Relaxed structures: Ti2TaNbRu4

Superlattices of Ti2TaNbRu4 and Ti2TaNbCu4 were built with (100) interfaces. Each has n planes of Ru and then n of Cu, and n was varied. Indices refer to the conventional cell of the ordered crystal (P4/mmm). On the cubic axes of the simpler crystal in which Nb and Ta aren't told apart, (100) is of the type {110}. Each stands free: its atoms and lattice relaxed, so the two kinds of layer share one in-plane lattice. The two pure crystals are given unstrained, in the same structure.

Ti2TaNbCu2Ru2 (Pmmm), 1 + 1 superlattice, relaxed in PBEsol (VASP):
{"group": "Pmmm", "cell": {"a": 4.368, "b": 4.378, "c": 6.125}, "sites": [["Cu", "2s", 0.5, 0, 0.243], ["Nb", "1h", 0.5, 0.5, 0.5], ["Ru", "2r", 0, 0.5, 0.2492], ["Ta", "1a", 0, 0, 0], ["Ti", "1c", 0, 0, 0.5], ["Ti", "1f", 0.5, 0.5, 0]]}

Ti2TaNbCu2Ru2 (Pmm2), 2 + 2 superlattice, relaxed in PBEsol (VASP):
{"group": "Pmm2", "cell": {"a": 4.354, "b": 6.184, "c": 8.682}, "sites": [["Cu", "2g", 0, 0.2304, 0.2529], ["Cu", "2h", 0.5, 0.2364, 0.4981], ["Nb", "1d", 0.5, 0.5, 0.2565], ["Nb", "1d", 0.5, 0.5, 0.7439], ["Ru", "2g", 0, 0.2509, 0.7486], ["Ru", "2h", 0.5, 0.2515, 0.0005], ["Ta", "1a", 0, 0, 0.5038], ["Ta", "1a", 0, 0, 0.9977], ["Ti", "1b", 0, 0.5, 0.0098], ["Ti", "1b", 0, 0.5, 0.4913], ["Ti", "1c", 0.5, 0, 0.2454], ["Ti", "1c", 0.5, 0, 0.7515]]}

Ti2TaNbCu4 (P4/mmm), unstable to distortion according to a learned potential, relaxed in PBEsol (VASP):
{"group": "P4/mmm", "cell": {"a": 4.325, "c": 6.122}, "sites": [["Cu", "4i", 0, 0.5, 0.246], ["Nb", "1d", 0.5, 0.5, 0.5], ["Ta", "1a", 0, 0, 0], ["Ti", "1b", 0, 0, 0.5], ["Ti", "1c", 0.5, 0.5, 0]]}
